Relaxed structures: SiO2

The crystal structure of SiO2 was changed from P1 to fluorite or P3221. The composition was held, and the atoms and the lattice relaxed within each structure's symmetry.

SiO2 (Fm-3m), unstable to distortion according to a learned potential, relaxed in rSCAN (VASP):
{"group": "Fm-3m", "cell": {"a": 4.525}, "sites": [["O", "8c", 0.25, 0.25, 0.25], ["Si", "4a", 0, 0, 0]]}
